HfTa2Mn2Ga6 (Pmmn)

The starting structure is that of Hf3V2Ga6 (Pmmn), with V replaced by Mn, and the Hf on one of its sites replaced by Ta.

VASP relaxed the atoms and the lattice in PBE, with PBE PAW potentials (Mn_pv, Ga_d, Hf_pv, Ta_pv), a 520 eV cutoff, Gaussian smearing of 0.1 eV and 5×3×4 k-points along the computed cell's own vectors. The spins are collinear and spin–orbit coupling is left out, so no moment has an orbital part. An atom's moment is the part within a sphere round it, so the atoms' moments needn't add up to the cell's. In a test, such moments on V to Ni lay typically 0.2 to 0.4 μB from measured ordered moments. In a test, a search of spin orders like the one below ended with antiparallel spins for three in four known antiferromagnets, and with parallel ones for seven in eight ferromagnets.

Computing times, on virtual CPUs of a shared server
Method | k-points | Work | Runs | Total CPU time
PBE (VASP) | 5×3×4 | 1 cell of 22 atoms, relaxed | 4 | 4.3 h
A total includes any relaxation, mostly from another method's geometry, and further runs for band edges, spin states, other properties or references, whose cells and meshes can differ.

The PBE formation energy is against the pure elements, each relaxed by the same method, and has no fitted corrections. In a test on known compounds, such values lay typically 0.05 eV per atom from measured enthalpies, and over 0.18 in one case of ten. It doesn't show whether the crystal is stable against other compounds.

The crystal is orthorhombic, Pmmn (No. 59, origin choice 1), with a = 5.275 Å, b = 8.562 Å, c = 7.636 Å. These and the sites are of the conventional cell, and the computed one has 22 atoms.

Element | Site | Position | Spin moment in PBE (μB)
Mn | 4d | 1/4, 1/4, 1/2 | 2.27
Ga | 4e | 0, 0.3134, 0.7691 | −0.02
Ga | 2a | 0, 0, 0.3630 | −0.03
Ga | 2b | 0, 1/2, 0.4329 | −0.06
Ga | 4f | 0.2402, 0, 0.0359 | 0.02
Hf | 2a | 0, 0, 0.7148 | −0.13
Ta | 4e | 0, 0.2809, 0.1576 | −0.07

Net spin moment of the 22-atom cell: PBE gives 8.38 μB
Formation energy: PBE gives −0.233 eV/atom
Volume: PBE gives 15.68 Å³ per atom

In PBE the state given has parallel spins, and no gap or one of under 0.1 eV. Its spins started with sizes of 4 μB on Mn. The crystal was first relaxed from a start with parallel spins, and two other patterns of signs were then tried at that geometry. The first state is the one given. The nearest other had antiparallel spins that cancel, and lay 30 meV per atom of Mn above it. An order that wasn't tried may lie lower. The relaxation kept the symmetry of the atoms and their starting spins. Any distortions of under 0.02 Å were then averaged out.